Relaxed structures: C24H56BiI9N4

In C24H56BiI9N4, every C atom was replaced by Si, Ge or Sn. Each began in the structure of C24H56BiI9N4, and the atoms and the lattice relaxed within its symmetry.

C24H56BiI9N4 (P-1), relaxed in PBEsol (our DFT code):
{"group": "P-1", "cell": {"a": 8.456, "b": 10.3, "c": 14.106, "alpha": 92.12, "beta": 102.68, "gamma": 100.47}, "sites": [["Bi", "1h", 0.5, 0.5, 0.5], ["C", "2i", 0.0591, 0.5219, 0.7288], ["C", "2i", 0.0874, 0.2866, 0.7199], ["C", "2i", 0.1041, 0.4037, 0.8832], ["C", "2i", 0.1353, 0.5349, 0.8372], ["C", "2i", 0.1634, 0.2987, 0.8282], ["C", "2i", 0.1871, 0.4171, 0.991], ["C", "2i", 0.374, 0.8796, 0.2557], ["C", "2i", 0.4174, 0.797, 0.0953], ["C", "2i", 0.4326, 0.8612, 0.7592], ["C", "2i", 0.435, 0.9813, 0.3423], ["C", "2i", 0.4857, 0.8962, 0.1836], ["C", "2i", 0.4925, 0.962, 0.8463], ["H", "2i", 0.0313, 0.6277, 0.1256], ["H", "2i", 0.0481, 0.7453, 0.2962], ["H", "2i", 0.0637, 0.407, 0.605], ["H", "2i", 0.0768, 0.5078, 0.2866], ["H", "2i", 0.0849, 0.6112, 0.8714], ["H", "2i", 0.0888, 0.6141, 0.6937], ["H", "2i", 0.1336, 0.2009, 0.8564], ["H", "2i", 0.1372, 0.2173, 0.6786], ["H", "2i", 0.1457, 0.4934, 0.0311], ["H", "2i", 0.1609, 0.3231, 0.0247], ["H", "2i", 0.2477, 0.8888, 0.2174], ["H", "2i", 0.2481, 0.4467, 0.6849], ["H", "2i", 0.2705, 0.5715, 0.8501], ["H", "2i", 0.2959, 0.8135, 0.0552], ["H", "2i", 0.2997, 0.3245, 0.8404], ["H", "2i", 0.3086, 0.8695, 0.7174], ["H", "2i", 0.3225, 0.4464, 0.0021], ["H", "2i", 0.3381, 0.1355, 0.2757], ["H", "2i", 0.3482, 0.9755, 0.3907], ["H", "2i", 0.3657, 0.7799, 0.2827], ["H", "2i", 0.3881, 0.0543, 0.1096], ["H", "2i", 0.3912, 0.121, 0.7785], ["H", "2i", 0.4012, 0.6946, 0.1172], ["H", "2i", 0.4025, 0.9456, 0.8928], ["H", "2i", 0.4279, 0.7585, 0.7794], ["H", "2i", 0.4435, 0.0299, 0.6141], ["H", "2i", 0.4978, 0.8131, 0.6306], ["H", "2i", 0.4994, 0.1937, 0.9554], ["I", "1a", 0, 0, 0], ["I", "2i", 0.0298, 0.1135, 0.1989], ["I", "2i", 0.2365, 0.2459, 0.4785], ["I", "2i", 0.2416, 0.6742, 0.5068], ["I", "2i", 0.4395, 0.489, 0.2764], ["N", "2i", 0.1202, 0.4175, 0.6791], ["N", "2i", 0.4553, 0.1176, 0.309]]}

Si24H56BiI9N4 (P-1), unstable to distortion according to a learned potential, relaxed in r2SCAN (VASP):
{"group": "P-1", "cell": {"a": 10.284, "b": 11.167, "c": 17.255, "alpha": 81.74, "beta": 72.87, "gamma": 77.47}, "sites": [["Bi", "1h", 0.5, 0.5, 0.5], ["H", "2i", 0.026, 0.1744, 0.6432], ["H", "2i", 0.0287, 0.3608, 0.2388], ["H", "2i", 0.0524, 0.3231, 0.8521], ["H", "2i", 0.0758, 0.4194, 0.4388], ["H", "2i", 0.0985, 0.4072, 0.5958], ["H", "2i", 0.1302, 0.0979, 0.7869], ["H", "2i", 0.1376, 0.5116, 0.9799], ["H", "2i", 0.146, 0.6374, 0.4363], ["H", "2i", 0.1825, 0.8877, 0.1412], ["H", "2i", 0.2024, 0.8525, 0.3544], ["H", "2i", 0.2219, 0.2335, 0.9692], ["H", "2i", 0.2229, 0.2663, 0.6986], ["H", "2i", 0.2553, 0.3999, 0.2288], ["H", "2i", 0.2575, 0.5883, 0.3541], ["H", "2i", 0.2603, 0.8434, 0.7323], ["H", "2i", 0.2849, 0.9942, 0.5755], ["H", "2i", 0.3038, 0.6428, 0.9682], ["H", "2i", 0.3281, 0.442, 0.0404], ["H", "2i", 0.3407, 0.8748, 0.9311], ["H", "2i", 0.3492, 0.7075, 0.1676], ["H", "2i", 0.3659, 0.3723, 0.8816], ["H", "2i", 0.3733, 0.7831, 0.6515], ["H", "2i", 0.3815, 0.2037, 0.3082], ["H", "2i", 0.413, 0.1264, 0.1202], ["H", "2i", 0.4452, 0.872, 0.2477], ["H", "2i", 0.4639, 0.2039, 0.964], ["H", "2i", 0.4707, 0.6578, 0.7779], ["H", "2i", 0.4907, 0.0018, 0.4026], ["I", "1a", 0, 0, 0], ["I", "2i", 0.0499, 0.8309, 0.8731], ["I", "2i", 0.2117, 0.6719, 0.5619], ["I", "2i", 0.3762, 0.2736, 0.4926], ["I", "2i", 0.4855, 0.4312, 0.6815], ["N", "2i", 0.153, 0.6263, 0.3762], ["N", "2i", 0.3579, 0.8457, 0.6934], ["Si", "2i", 0.0397, 0.5163, 0.3768], ["Si", "2i", 0.0935, 0.6236, 0.1467], ["Si", "2i", 0.1056, 0.4556, 0.2443], ["Si", "2i", 0.1244, 0.7813, 0.3244], ["Si", "2i", 0.1996, 0.7628, 0.1842], ["Si", "2i", 0.2264, 0.5506, 0.0214], ["Si", "2i", 0.2585, 0.1398, 0.7352], ["Si", "2i", 0.3602, 0.0011, 0.635], ["Si", "2i", 0.3619, 0.2432, 0.9157], ["Si", "2i", 0.4187, 0.1148, 0.8106], ["Si", "2i", 0.452, 0.9074, 0.8595], ["Si", "2i", 0.4852, 0.7873, 0.7529]]}

Si24H56BiI9N4 (P-1), unstable to distortion according to a learned potential, relaxed in HSE06 (our DFT code):
{"group": "P-1", "cell": {"a": 10.778, "b": 11.728, "c": 17.459, "alpha": 89.66, "beta": 72.77, "gamma": 76.91}, "sites": [["Bi", "1g", 0, 0.5, 0.5], ["H", "2i", 0.0071, 0.1356, 0.7242], ["H", "2i", 0.0236, 0.808, 0.3574], ["H", "2i", 0.0529, 0.7307, 0.6967], ["H", "2i", 0.07, 0.8861, 0.782], ["H", "2i", 0.103, 0.0048, 0.4099], ["H", "2i", 0.1256, 0.6704, 0.8384], ["H", "2i", 0.13, 0.4996, 0.0055], ["H", "2i", 0.1331, 0.9864, 0.5749], ["H", "2i", 0.1814, 0.2277, 0.0351], ["H", "2i", 0.2272, 0.6569, 0.033], ["H", "2i", 0.2341, 0.6821, 0.2377], ["H", "2i", 0.2426, 0.36, 0.1165], ["H", "2i", 0.2498, 0.8885, 0.0812], ["H", "2i", 0.277, 0.3701, 0.7573], ["H", "2i", 0.2959, 0.816, 0.3183], ["H", "2i", 0.3111, 0.1297, 0.2461], ["H", "2i", 0.3181, 0.5972, 0.5956], ["H", "2i", 0.3258, 0.8701, 0.8516], ["H", "2i", 0.3446, 0.8115, 0.6423], ["H", "2i", 0.3705, 0.4693, 0.9722], ["H", "2i", 0.3879, 0.4176, 0.3542], ["H", "2i", 0.4118, 0.2004, 0.0332], ["H", "2i", 0.4138, 0.3689, 0.4358], ["H", "2i", 0.4381, 0.1645, 0.357], ["H", "2i", 0.4471, 0.8755, 0.1238], ["H", "2i", 0.4815, 0.2934, 0.1647], ["H", "2i", 0.4858, 0.5722, 0.4393], ["H", "2i", 0.489, 0.3954, 0.767], ["I", "1a", 0, 0, 0], ["I", "2i", 0.0862, 0.1388, 0.8625], ["I", "2i", 0.1053, 0.7262, 0.4946], ["I", "2i", 0.1705, 0.4399, 0.3225], ["I", "2i", 0.2263, 0.3538, 0.5633], ["N", "2i", 0.0488, 0.8662, 0.3143], ["N", "2i", 0.4657, 0.3794, 0.3767], ["Si", "2i", 0.0004, 0.9853, 0.6311], ["Si", "2i", 0.0079, 0.1477, 0.268], ["Si", "2i", 0.2268, 0.8063, 0.2578], ["Si", "2i", 0.2323, 0.1154, 0.1911], ["Si", "2i", 0.2439, 0.5563, 0.9768], ["Si", "2i", 0.2593, 0.6161, 0.8468], ["Si", "2i", 0.2703, 0.2371, 0.0843], ["Si", "2i", 0.2988, 0.9162, 0.1482], ["Si", "2i", 0.3611, 0.4555, 0.7526], ["Si", "2i", 0.3943, 0.7508, 0.8128], ["Si", "2i", 0.4236, 0.5196, 0.6222], ["Si", "2i", 0.4591, 0.7677, 0.6737]]}
